Trigonal YScIn2O6 from first principles

YScIn2O6 was built from ScAlO3 (R32; itself made from Al2O3 by substitution) by replacing 50% of the Sc by Y in an ordered pattern, then replacing Al by In.

VASP relaxed the cell in PBEsol, with PBE PAW potentials (O, Sc_sv, Y_sv, In_d), a 520 eV cutoff, Gaussian smearing of 0.02 eV. That geometry also served for mBJ (VASP). A copy was also relaxed with the machine-learned potential MACE-MPA-0.

Computing times, on virtual CPUs of a shared server
Method | k-points | Work | Runs | Total CPU time
PBEsol (VASP) | 7×7×7 | 5 cells of 10 atoms, relaxed | 49 | 83 min
mBJ (VASP) | 7×7×7 | 5 cells of 10 atoms, fixed geometry | 16 | 2 h
MACE-MPA-0 | n/a | 5 cells of 10 atoms, relaxed, some with phonons and elastic constants | 169 | 2.9 min
This crystal was computed as one of a series. A total includes any relaxation, mostly from another method's geometry, and further runs for band edges, spin states, other properties or references, whose cells and meshes can differ.

The crystal is trigonal (R3). Its primitive cell in fractional coordinates:
a, b, c = 5.835, 5.835, 5.835 Å; α, β, γ = 56.3°, 56.3°, 56.3°
O 0.7112 0.3001 0.997
O 0.2177 0.4716 0.8108
O 0.3001 0.997 0.7112
O 0.997 0.7112 0.3001
O 0.4716 0.8108 0.2177
O 0.8108 0.2177 0.4716
In 0.3936 0.3936 0.3936
In 0.6067 0.6067 0.6067
Y 0.8877 0.8877 0.8877
Sc 0.1038 0.1038 0.1038

Property | PBEsol | mBJ | MACE-MPA-0
Band gap (eV) | 2.70 | 4.68 | n/a
Formation energy (eV/atom) | −2.630 | n/a | −2.682
Volume per atom (Å³) | 12.84 | n/a | 13.36
Bulk modulus (GPa) | n/a | n/a | 151
Harmonic-mean electron mass (m_e) | 0.328 | 0.460 | n/a
Harmonic-mean hole mass (m_e) | 1.52 | 1.85 | n/a

In PBEsol the gap is indirect; the valence edge is mainly O p; the conduction edge is mainly In s and O s.

At 0 K, MACE-MPA-0 finds no imaginary vibration in a supercell of 80 atoms.